Relaxed structures: TiSe3

In TiSe3, every Ti atom was replaced by Zr or Hf. Each began in the structure of TiSe3, and the atoms and the lattice relaxed within its symmetry.

ZrSe3 (Cmcm), unstable to distortion according to a learned potential, relaxed in LDA (SIESTA):
{"group": "Cmcm", "cell": {"a": 5.351, "b": 18.62, "c": 3.692}, "sites": [["Se", "4c", 0, 0.2781, 0.25], ["Se", "8g", 0.2305, 0.0851, 0.25], ["Zr", "4c", 0, 0.1697, 0.75]]}

HfSe3 (Cmcm), relaxed in rev-vdW-DF2 (VASP):
{"group": "Cmcm", "cell": {"a": 5.388, "b": 18.972, "c": 3.715}, "sites": [["Hf", "4c", 0, 0.172, 0.75], ["Se", "4c", 0, 0.2767, 0.25], ["Se", "8g", 0.2239, 0.0876, 0.25]]}

HfSe3 (Cmcm), relaxed in LDA (SIESTA):
{"group": "Cmcm", "cell": {"a": 5.314, "b": 18.434, "c": 3.645}, "sites": [["Hf", "4c", 0, 0.1686, 0.75], ["Se", "4c", 0, 0.2774, 0.25], ["Se", "8g", 0.2354, 0.0851, 0.25]]}

ZrSe3 (Cmcm), held on the lattice of TiSe3, relaxed in r2SCAN+D3(BJ) (VASP):
{"group": "Cmcm", "cell": {"a": 5.309, "b": 18.536, "c": 3.548}, "sites": [["Se", "4c", 0, 0.2797, 0.25], ["Se", "8g", 0.2241, 0.0813, 0.25], ["Zr", "4c", 0, 0.1699, 0.75]]}

ZrSe3 (Cmcm), held on the lattice of TiSe3, relaxed in rev-vdW-DF2 (VASP):
{"group": "Cmcm", "cell": {"a": 5.297, "b": 18.46, "c": 3.52}, "sites": [["Se", "4c", 0, 0.2801, 0.25], ["Se", "8g", 0.2376, 0.0795, 0.25], ["Zr", "4c", 0, 0.1668, 0.75]]}

ZrSe3 (Cmcm), held on the lattice of TiSe3, relaxed in LDA (SIESTA):
{"group": "Cmcm", "cell": {"a": 5.249, "b": 18.01, "c": 3.462}, "sites": [["Se", "4c", 0, 0.2806, 0.25], ["Se", "8g", 0.2445, 0.0776, 0.25], ["Zr", "4c", 0, 0.1651, 0.75]]}
